Ni3AgCu2Sn2 (R3m)

The starting structure is that of Cu3Sn (Fm-3m), with 1/2 of the Cu replaced by Ni and 1/6 of the Cu replaced by Ag in one ordered arrangement.

Structure relaxed by r2SCAN in our DFT code. Also run on that structure: the hybrid HSE06 (our DFT code). Relaxed separately: PBEsol (our DFT code) and the machine-learned potential MACE-MPA-0.

Computing times, on virtual CPUs of a shared AMD EPYC server
Method | k-points | One run
r2SCAN (our DFT code) | 11×11×11 | 3.3 min on 1 CPU
r2SCAN (GPAW) | 11×11×11 | not given
PBEsol (our DFT code) | 11×11×11 | 1.9 min on 1 CPU
r2SCAN+rVV10 (our DFT code) | 11×11×11 | 2.4 min on 1 CPU
HSE06 (our DFT code) | 9×9×9 | 78 s on 16 CPUs
MACE-MPA-0 | n/a | under 1 s on 1 CPU
One run is the wall time to compute the 8-atom cell from scratch, at fixed geometry with those k-points, plus any analysis of its bands, orbitals and charges, which differs between methods.

A machine-learned potential finds that this structure, once disturbed, distorts and gains at least 9 meV per atom. The properties listed below are for a state with no moment on Ni. HSE06 tends to make a metal's bands too wide and its moments too large, so a GGA is often nearer to measurement. The density of states is a broadened average over interpolated bands, and can be 20% or more from the value at the Fermi level itself.

data_Ni3AgCu2Sn2
_symmetry_space_group_name_H-M 'R3m'
_symmetry_Int_Tables_number 160
_cell_length_a 4.274
_cell_length_b 4.274
_cell_length_c 21.208
_cell_angle_alpha 90
_cell_angle_beta 90
_cell_angle_gamma 120
loop_
_atom_site_label
_atom_site_fract_x
_atom_site_fract_y
_atom_site_fract_z
Ni1 0 0 0.1308
Ni2 0 0 0.2515
Ni3 0 0 0.8761
Cu1 0 0 0.3718
Cu2 0 0 0.6216
Ag1 0 0 0.7498
Sn1 0 0 0.9962
Sn2 0 0 0.5022

At 0 K, MACE-MPA-0 finds almost no stiffness against one strain. In r2SCAN it is unstable against its elements.

Method | Formation energy (eV/atom) | Volume per atom (Å³) | Density of states at E_F (states/eV per atom)
r2SCAN | 0.040 | 13.98 | 0.45
HSE06 | n/a | n/a | 0.32
PBEsol | −0.037 | 13.77 | 0.47
MACE-MPA-0 | −0.008 | 14.40 | n/a

It has no band gap in r2SCAN. It has none in HSE06 either.